Relaxed structures: IrO2

One point defect at a time was put into IrO2: O vacancy; B interstitial; H interstitial. The perfect cell has 24 atoms. Its lattice was held, and the atoms relaxed.

A neutral B interstitial in IrO2 (P42/mnm), 24-atom cell, relaxed in PBE (VASP):
{"group": "I-4", "cell": {"a": 6.421, "c": 12.758}, "sites": [["B", "2b", 0, 0, 0.5], ["Ir", "8g", 0.2343, 0.2419, 0.0656], ["Ir", "8g", 0.2398, 0.2447, 0.3119], ["O", "8g", 0.047, 0.7998, 0.5569], ["O", "8g", 0.0492, 0.7534, 0.812], ["O", "8g", 0.0673, 0.7484, 0.3107], ["O", "8g", 0.0679, 0.7513, 0.0637]]}

A neutral H interstitial in IrO2 (P42/mnm), 24-atom cell, relaxed in PBE (VASP):
25
Lattice="-4.5404 4.5404 0 -4.5404 -4.5404 0 4.5404 0 6.3788" pbc="T T T"
O -5.96 -1.398 0.005
Ir -0.05 0.03 0.004
O -3.241 1.477 0.018
Ir -2.323 -2.249 1.561
O -3.686 -0.809 1.59
O -5.496 0.854 1.583
O -0.941 0.886 1.601
Ir -2.318 2.308 1.597
O -3.672 3.755 1.597
O -3.195 -3.022 3.189
H -0.45 -2.201 3.189
O -1.21 -1.543 3.189
Ir -4.598 0.002 3.189
Ir 0.015 0.112 3.189
O -3.263 1.489 3.189
O -1.432 3.137 3.189
O -0.956 -3.686 4.796
Ir -2.323 -2.249 4.817
O -3.686 -0.809 4.789
O 0.868 -0.785 4.781
O -0.941 0.886 4.778
Ir -2.318 2.308 4.782
O 1.299 -3.063 6.361
O 3.121 -1.398 6.373
Ir -0.05 0.03 6.375
